Crystal record: In2FCl (Pma2)

This crystal was derived from Tl2FCl (Pma2; itself made from TlF by substitution) by replacing Tl by In.

rev-vdW-DF2: plane-wave DFT (VASP), gave the structure
HSE06@PBE: hybrid DFT (GPAW), at the rev-vdW-DF2 geometry
r2SCAN: meta-GGA DFT (VASP), at the rev-vdW-DF2 geometry
LDA: plane-wave DFT (GPAW), at the rev-vdW-DF2 geometry

Computing times, on virtual CPUs of a shared server
Method | k-points | One run
rev-vdW-DF2 (VASP) | 5×4×4 | not given
LDA (GPAW) | 5×4×4 | 3.2 min on 4 CPUs
r2SCAN (VASP) | 5×4×4 | not given
HSE06@PBE (GPAW) | 3×3×3 | 2.9 min on 4 CPUs
One run is the wall time to compute the 8-atom cell from scratch, at fixed geometry with those k-points, plus any analysis of its bands, orbitals and charges, which differs between methods.

A machine-learned potential finds that this structure, once disturbed, distorts and gains at least 25 meV per atom. The HSE06@PBE k-mesh misses a band edge, which was reached by a step of 0.49 eV along the rev-vdW-DF2 bands.

The crystal is orthorhombic (Pma2). Its primitive cell in POSCAR format:
In2FCl
1.0
5.5278 0 0
0 6.2553 0
0 0 6.2467
F Cl In
2 2 4
Direct
0.25 0.3683 0.8844
0.75 0.6317 0.8844
0.75 0.1556 0.1432
0.25 0.8444 0.1432
0.75 0.2972 0.7209
0.25 0.299 0.2515
0.75 0.701 0.2515
0.25 0.7028 0.7209

Property | Method and value
Band gap (eV) | rev-vdW-DF2 gives 2.06, HSE06@PBE gives 2.65, r2SCAN gives 2.32, LDA gives 1.94
Formation energy (eV/atom) | rev-vdW-DF2 gives −1.307
Volume per atom (Å³) | rev-vdW-DF2 gives 27.00
Harmonic-mean electron mass (m_e) | LDA gives 0.380
Harmonic-mean hole mass (m_e) | LDA gives 0.70

In rev-vdW-DF2 the gap is indirect; the valence edge is mainly In s and Cl p; the conduction edge is mainly In p. Local-orbital LDA in the program CP2K disagrees on the volume per atom, giving 23.83 Å³.